Relaxed structures: AlBN2

A uniaxial stress strained AlBN2 along [010]. Positive strain is tensile. Indices refer to the conventional cell of the ordered crystal (Cm). The atoms and the rest of the lattice relaxed, so that the only stress is the imposed one.

AlBN2 (Cm), +1.5% uniaxial strain along [010], relaxed in PBEsol (VASP):
{"group": "Cm", "cell": {"a": 11.248, "b": 2.707, "c": 4.889, "beta": 110.41}, "sites": [["Al", "2a", 0.052, 0, 0.025], ["Al", "2a", 0.2891, 0, 0.9672], ["B", "2a", 0.2479, 0.5, 0.4292], ["B", "2a", 0.4893, 0, 0.4739], ["N", "2a", 0.2062, 0.5, 0.1006], ["N", "2a", 0.2514, 0, 0.5656], ["N", "2a", 0.4666, 0, 0.1547], ["N", "2a", 0.4974, 0.5, 0.6172]]}

AlBN2 (Cm), +3% uniaxial strain along [010], relaxed in PBEsol (VASP):
{"group": "Cm", "cell": {"a": 11.224, "b": 2.747, "c": 4.88, "beta": 110.84}, "sites": [["Al", "2a", 0.0521, 0, 0.0288], ["Al", "2a", 0.2884, 0, 0.9651], ["B", "2a", 0.2491, 0.5, 0.428], ["B", "2a", 0.489, 0, 0.4758], ["N", "2a", 0.2073, 0.5, 0.0987], ["N", "2a", 0.2506, 0, 0.5622], ["N", "2a", 0.4673, 0, 0.1566], ["N", "2a", 0.4962, 0.5, 0.6182]]}

AlBN2 (Cm), +4.5% uniaxial strain along [010], relaxed in PBEsol (VASP):
{"group": "Cm", "cell": {"a": 11.192, "b": 2.787, "c": 4.872, "beta": 111.56}, "sites": [["Al", "2a", 0.0524, 0, 0.0344], ["Al", "2a", 0.2874, 0, 0.962], ["B", "2a", 0.251, 0.5, 0.4263], ["B", "2a", 0.4886, 0, 0.4781], ["N", "2a", 0.2087, 0.5, 0.0962], ["N", "2a", 0.2492, 0, 0.5574], ["N", "2a", 0.4682, 0, 0.1592], ["N", "2a", 0.4945, 0.5, 0.6197]]}

AlBN2 (Cm), +4.5% uniaxial strain along [010], other dimensions held, relaxed in PBEsol (VASP):
{"group": "Cm", "cell": {"a": 11.268, "b": 2.787, "c": 4.9, "beta": 110.12}, "sites": [["Al", "2a", 0.0504, 0, 0.0268], ["Al", "2a", 0.2881, 0, 0.9653], ["B", "2a", 0.2486, 0.5, 0.4275], ["B", "2a", 0.489, 0, 0.4758], ["N", "2a", 0.2078, 0.5, 0.1003], ["N", "2a", 0.2519, 0, 0.5625], ["N", "2a", 0.4668, 0, 0.1568], ["N", "2a", 0.4974, 0.5, 0.6181]]}
